Trigonal Mo2Ru4NiAl from first principles

This crystal was derived from Mo2Ru4CuAl (R-3m; itself made from NbRu2Al by substitution) by replacing Cu by Ni.

The geometry is from r2SCAN (500 eV cutoff) under symmetry constraints. Values from PBEsol and the machine-learned potential MACE-MPA-0 follow a separate relaxation.

Computing times, on virtual CPUs of a shared AMD EPYC server
Method | k-points | One run
r2SCAN | 10×10×10 | 84 s on 1 CPU
PBEsol | 10×10×10 | 52 s on 1 CPU
r2SCAN+rVV10 | 10×10×10 | 47 s on 1 CPU
MACE-MPA-0 | n/a | under 1 s on 1 CPU
One run is the wall time to compute the 8-atom cell from scratch, at fixed geometry with those k-points, plus any analysis of its bands, orbitals and charges, which differs between methods.

A machine-learned potential finds that this structure, once disturbed, distorts and gains at least 10 meV per atom. The properties listed below are for a state with no moment on Ni. The density of states is a broadened average over interpolated bands, and can be 20% or more from the value at the Fermi level itself.

Property | r2SCAN | PBEsol | MACE-MPA-0
Formation energy (eV/atom) | −0.167 | −0.120 | −0.095
Volume per atom (Å³) | 13.74 | 13.56 | 14.10
Bulk modulus (GPa) | n/a | 281 | n/a
Density of states at E_F (states/eV per atom) | 0.51 | 0.53 | n/a
Shear modulus (GPa) | n/a | 78 | n/a
Debye temperature from elasticity (K) | n/a | 386 | n/a
Highest phonon at Γ (cm⁻¹) | 365 | 367 | 338

It has no band gap in r2SCAN, and the states at the Fermi level are mainly Ru d and Ni d.

At 0 K, r2SCAN finds no imaginary vibration at the zone centre, though MACE-MPA-0 finds it unstable against strain.

The crystal is trigonal (R-3m). Its primitive cell in fractional coordinates:
a, b, c = 4.267, 4.267, 7.393 Å; α, β, γ = 90°, 106.77°, 120°
Al 0 0 0
Ni 0 0.5 0.5
Mo 0.5103 0.7551 0.2654
Mo 0.4897 0.2449 0.7346
Ru 0.7474 0.3737 0.1211
Ru 0.2427 0.1214 0.3641
Ru 0.7573 0.8786 0.6359
Ru 0.2526 0.6263 0.8789